Crystal record: FeGeO3 (Pmma)

This crystal was modelled from CuGeO3 (Pmma) by replacing Cu by Fe.

How was it computed?
We optimised the atoms and lattice with plane-wave r2SCAN+rVV10 in our DFT code, keeping the symmetry. For comparison we relaxed it with rVV10 (our DFT code).

Computing times, on virtual CPUs of a shared AMD EPYC server
Method | k-points | One run
r2SCAN+rVV10 (our DFT code) | 4×10×6 | 2.4 min on 1 CPU
rVV10 (our DFT code) | 4×10×6 | 58 s on 1 CPU
r2SCAN (our DFT code) | 4×10×6 | 88 s on 1 CPU
HLE17 (VASP) | 4×10×6 | not given
HSE06 (our DFT code) | 4×10×6 | 2.5 min on 8 CPUs
PBEsol+DMFT (w2dynamics) | 12×8×4 | not given
One run is the wall time to compute the 10-atom cell from scratch, at fixed geometry with those k-points, plus any analysis of its bands, orbitals and charges, which differs between methods. DMFT's k-points and times are for primitive cells, which can have fewer atoms, and one run covers its bands and all the iterations of its loop.

A machine-learned potential finds that this structure, once disturbed, distorts and gains at least 15 meV per atom. r2SCAN+rVV10 often misses the gap of magnetic compounds like this one. Bulk FeGeO3 was computed with parallel spins. At its relaxed geometry under rVV10, the lower of two antiparallel starts ends within 15 meV per magnetic atom, so the true order is left open.

Where are the atoms?
The crystal is orthorhombic (Pmma). Its primitive cell in JSON:
{"lattice_angstrom": [[7.5867, 0.0, 0.0], [0.0, 3.0375, 0.0], [0.0, 0.0, 4.9974]], "species": ["O", "O", "O", "O", "O", "O", "Fe", "Fe", "Ge", "Ge"], "fractional": [[0.25, 0.0, 0.6526], [0.75, 0.0, 0.3474], [0.0675, 0.5, 0.2418], [0.9325, 0.5, 0.7582], [0.4325, 0.5, 0.2418], [0.5675, 0.5, 0.7582], [0.0, 0.0, 0.0], [0.5, 0.0, 0.0], [0.25, 0.5, 0.4558], [0.75, 0.5, 0.5442]]}

What does the calculation predict?
Method | Formation energy (eV/atom) | Spin moment per atom (μB) | Volume per atom (Å³)
r2SCAN+rVV10 | −1.582 | 0.80 | 11.52
rVV10 | −1.397 | 0.81 | 12.02

It has no band gap in r2SCAN+rVV10, and the states at the Fermi level are mainly Fe d. HLE17 in the program VASP disagrees on the band gap, giving 0.37 eV. Dynamical mean-field theory (PBEsol+DMFT in w2dynamics; U = 7.2 eV and J = 0.82 eV on Fe d; a static U of 8 eV on O p) describes the paramagnet at 600 K. Such results depend on U and J, and a gap is typically 0.6 eV off. The paramagnet is an insulator, whose gap is set by a wide band with few states. It has a gap of about 1.4 eV and unscreened d moments of up to 3.8 μB.

What has been measured?
A sample of this composition has been made, with a cell that fits C2/c (Dutta et al., 2018).

What is known of its stability?
At 0 K, r2SCAN+rVV10 finds it unstable, with imaginary vibration at the zone centre (down to 32i cm⁻¹), though rVV10 finds no imaginary vibration at the zone centre.